CdMn3Ru4O12 (Im-3)

The starting structure is that of CaCu3Ir4O12 (Im-3), with Cu replaced by Mn, Ir replaced by Ru, and Ca replaced by Cd.

Method
VASP relaxed the atoms and the lattice in PBE+U, with PBE PAW potentials (O, Mn_pv, Ru_pv, Cd), a 520 eV cutoff, Gaussian smearing of 0.05 eV, U = 3.9 eV on Mn d and 4×4×4 k-points along the computed cell's own vectors. r2SCAN was run once at that geometry, with no U, from the same starting spins. The spins are collinear and spin–orbit coupling is left out, so no moment has an orbital part. An atom's moment is the part within a sphere round it, so the atoms' moments needn't add up to the cell's. In a test, such moments on V to Ni lay typically 0.2 to 0.4 μB from measured ordered moments. In a test, a search of spin orders like the one below ended with antiparallel spins for three in four known antiferromagnets, and with parallel ones for seven in eight ferromagnets.

Computing times, on virtual CPUs of a shared server
Method | k-points | Work | Runs | Total CPU time
PBE+U (VASP) | 4×4×4 | 1 cell of 20 atoms, relaxed | 5 | 7.7 h
r2SCAN (VASP) | 4×4×4 | 1 cell of 20 atoms, fixed geometry | 1 | 22 min
A total includes any relaxation, mostly from another method's geometry, and further runs for band edges, spin states, other properties or references, whose cells and meshes can differ.

A machine-learned potential finds that the relaxed structure, once disturbed, distorts and gains about 7 meV per atom or more. In a metal, r2SCAN tends to overstate moments. The PBE+U formation energy is against the pure elements, each relaxed by the same method but with no U on Mn. It includes the fitted corrections of Wang et al. (2021) that the Materials Project uses: −0.687 eV for each O and −1.668 eV for each Mn. In a test on known compounds, such values lay typically 0.05 eV per atom from measured enthalpies, and over 0.18 in one case of ten. It doesn't show whether the crystal is stable against other compounds.

Structure
The crystal is cubic (Im-3). Its 20-atom cell in JSON:
{"lattice_angstrom": [[-3.7963, 3.7963, 3.7963], [3.7963, -3.7963, 3.7963], [3.7963, 3.7963, -3.7963]], "species": ["O", "O", "O", "O", "O", "O", "O", "O", "O", "O", "O", "O", "Mn", "Mn", "Mn", "Ru", "Ru", "Ru", "Ru", "Cd"], "fractional": [[0.693, 0.8189, 0.5119], [0.693, 0.1811, 0.8741], [0.307, 0.8189, 0.1259], [0.307, 0.1811, 0.4881], [0.8189, 0.5119, 0.693], [0.1811, 0.8741, 0.693], [0.8189, 0.1259, 0.307], [0.1811, 0.4881, 0.307], [0.5119, 0.693, 0.8189], [0.8741, 0.693, 0.1811], [0.1259, 0.307, 0.8189], [0.4881, 0.307, 0.1811], [0.5, 0.0, 0.5], [0.0, 0.5, 0.5], [0.5, 0.5, 0.0], [0.0, 0.0, 0.5], [0.5, 0.0, 0.0], [0.0, 0.5, 0.0], [0.5, 0.5, 0.5], [0.0, 0.0, 0.0]]}

Spin moments in μB, in the same order of atoms:
PBE+U: −0.12 −0.12 −0.12 −0.12 −0.12 −0.12 −0.12 −0.12 −0.12 −0.12 −0.12 −0.12 4.28 4.28 4.28 −1.14 −1.14 −1.14 −1.14 0.01
r2SCAN: 0.08 0.08 0.08 0.08 0.08 0.08 0.08 0.08 0.08 0.08 0.08 0.08 3.93 3.93 3.93 0.87 0.87 0.87 0.87 0.02

Results
Property | Method and value
Net spin moment of the 20-atom cell | PBE+U gives 7.00 μB, r2SCAN gives 17.00 μB
Formation energy | PBE+U gives −1.549 eV/atom
Volume | PBE+U gives 10.94 Å³ per atom

In PBE+U the state given has antiparallel spins that don't cancel, and no gap or one of under 0.1 eV. Its spins started with sizes of 5 μB on Mn and 2 μB on Ru. The crystal was first relaxed from a start with parallel spins, and two other patterns of signs were then tried at that geometry. The first state is the one given. The nearest other had antiparallel spins that don't cancel, with a net moment of 1.09 μB for this cell, and lay 35 meV per atom of Mn or Ru above it. An order that wasn't tried may lie lower. The relaxation kept the symmetry of the atoms and their starting spins. Any distortions of under 0.02 Å were then averaged out. r2SCAN reached another spin state than PBE+U did.